Crystal record: Ag2Na2AsBr (Pmn21)

Ag2Na2AsBr was derived from Ag2Tl2AsBr (Pmn21; itself made from AgTlTe by substitution) by replacing Tl by Na.

How was it computed?
Structure relaxed by PBEsol in our DFT code. Relaxed separately: the machine-learned potential PET-OMAD-S.

Computing times, on virtual CPUs of a shared Intel Xeon (Granite Rapids) server
Method | k-points | One run
PBEsol (our DFT code) | 6×3×4 | 2.6 min on 1 CPU
r2SCAN (VASP) | 6×3×4 | not given
HSE06 (our DFT code) | 4×2×2 | 4 min on 2 CPUs
PET-OMAD-S | n/a | under 1 s on 1 CPU
One run is the wall time to compute the 12-atom cell from scratch, at fixed geometry with those k-points, plus any analysis of its bands, orbitals and charges, which differs between methods.

The cell's proportions changed by 30% as it relaxed. A machine-learned potential finds that this structure, once disturbed, distorts and gains at least 31 meV per atom. The formation energy's elemental references include the Br2 molecule.

Where are the atoms?
data_Ag2Na2AsBr
_symmetry_space_group_name_H-M 'Pmn21'
_symmetry_Int_Tables_number 31
_cell_length_a 4.252
_cell_length_b 7.717
_cell_length_c 8.232
_cell_angle_alpha 90
_cell_angle_beta 90
_cell_angle_gamma 90
loop_
_atom_site_label
_atom_site_fract_x
_atom_site_fract_y
_atom_site_fract_z
As1 0 0.0128 0.6334
Br1 0 0.4981 0.8827
Ag1 0 0.7013 0.5424
Ag2 0 0.0452 0.9488
Na1 0 0.7247 0.1795
Na2 0 0.2004 0.3132

What is known of its stability?
At 0 K, PBEsol finds it unstable, with imaginary vibration at the zone centre (down to 25i cm⁻¹).

What does the calculation predict?
Formation energy (eV/atom): PBEsol gives −0.467, PET-OMAD-S gives −0.461
Volume per atom (Å³): PBEsol gives 22.51, PET-OMAD-S gives 22.54
Highest TO phonon at Γ (cm⁻¹): PBEsol gives 206, PET-OMAD-S gives 211

It has no band gap in PBEsol.